Computed properties of MgIrNi2C (P4/mmm)

This crystal was derived from MgCoNi2C (P4/mmm) by replacing Co by Ir.

Method
The geometry is from r2SCAN (our DFT code, 500 eV cutoff) under symmetry constraints. Values from PBEsol (our DFT code) follow a separate relaxation.

Computing times, on virtual CPUs of a shared AMD EPYC server
Method | k-points | One run
r2SCAN (our DFT code) | 11×11×11 | 57 s on 1 CPU
PBEsol (our DFT code) | 11×11×11 | 36 s on 1 CPU
OFR2 (VASP) | 11×11×11 | not given
SCAN (GPAW) | 11×11×11 | not given
HSE06 (our DFT code) | 9×9×9 | 49 s on 4 CPUs
PBEsol+DMFT (w2dynamics) | 16×16×16 | not given
One run is the wall time to compute the 5-atom cell from scratch, at fixed geometry with those k-points, plus any analysis of its bands, orbitals and charges, which differs between methods. DMFT's k-points and times are for primitive cells, which can have fewer atoms, and one run covers its bands and all the iterations of its loop.

The properties listed below are for a state with no moment on Ni. The formation energy's elemental references include diamond-cubic C. The plasma energy is the unscreened one, from the bands' slopes on the Fermi surface, which was sampled on a fine grid of its own, and not on the k-mesh. It is not the plasmon's energy, which is shifted by transitions between bands. Among metals that have been measured, Drude fits to optical data mostly come within 10% of such values for simple and noble metals. They are up to about 40% lower for transition metals and their compounds, and lower still for strongly correlated ones. The mean over directions is a root mean square. Spin-orbit coupling can matter with Ir: in tests on metals with 5d elements, it lowered the plasma energy by 5% typically and 17% at most. The resistivity is only the part that phonons cause in a perfect, ordered crystal, by the Boltzmann equation with harmonic phonons and no thermal expansion. In tests, half of 74 compounds measured 1.1 to 2 times r2SCAN's value, or 1.2 to 2.1 times PBEsol's, in part from their defects. A quarter measured more, carbides often several times as much, and a few about a third less than was computed. Spin-orbit coupling is left out, and can matter with Ir: in tests with Ta, W, Re, Ir and Pt, leaving it out put the resistivity 4 to 36% low. The mean over directions is the inverse of the mean conductivity, and is near a polycrystal's value.

Structure
The crystal is tetragonal (P4/mmm). Its primitive cell in JSON:
{"lattice_angstrom": [[3.8575, 0.0, 0.0], [0.0, 3.8575, 0.0], [0.0, 0.0, 3.9556]], "species": ["C", "Mg", "Ir", "Ni", "Ni"], "fractional": [[0.5, 0.5, 0.5], [0.0, 0.0, 0.0], [0.5, 0.5, 0.0], [0.0, 0.5, 0.5], [0.5, 0.0, 0.5]]}

Properties
Property | Method and value
Formation energy (eV/atom) | r2SCAN gives −0.151, PBEsol gives −0.152
Volume per atom (Å³) | r2SCAN gives 11.77, PBEsol gives 11.65
Resistivity from phonons at 300 K (mean over directions), in μΩ cm | r2SCAN gives 35.9, PBEsol gives 35.3
Drude plasma energy (mean over directions), in eV | r2SCAN gives 3.72, PBEsol gives 3.73

It has no band gap in r2SCAN, and the states at the Fermi level are mainly Ni d and Ir d. It has none in HSE06 either. Dynamical mean-field theory (PBEsol+DMFT in w2dynamics; U = 8.5 eV and J = 0.93 eV on Ni d) describes the paramagnet at 600 K. Such results depend on U and J. The paramagnet is a Fermi liquid. It has a mass enhancement of 1.2 and no large unscreened d moment.

Stability
At 0 K, r2SCAN finds no imaginary vibration in a supercell of 320 atoms.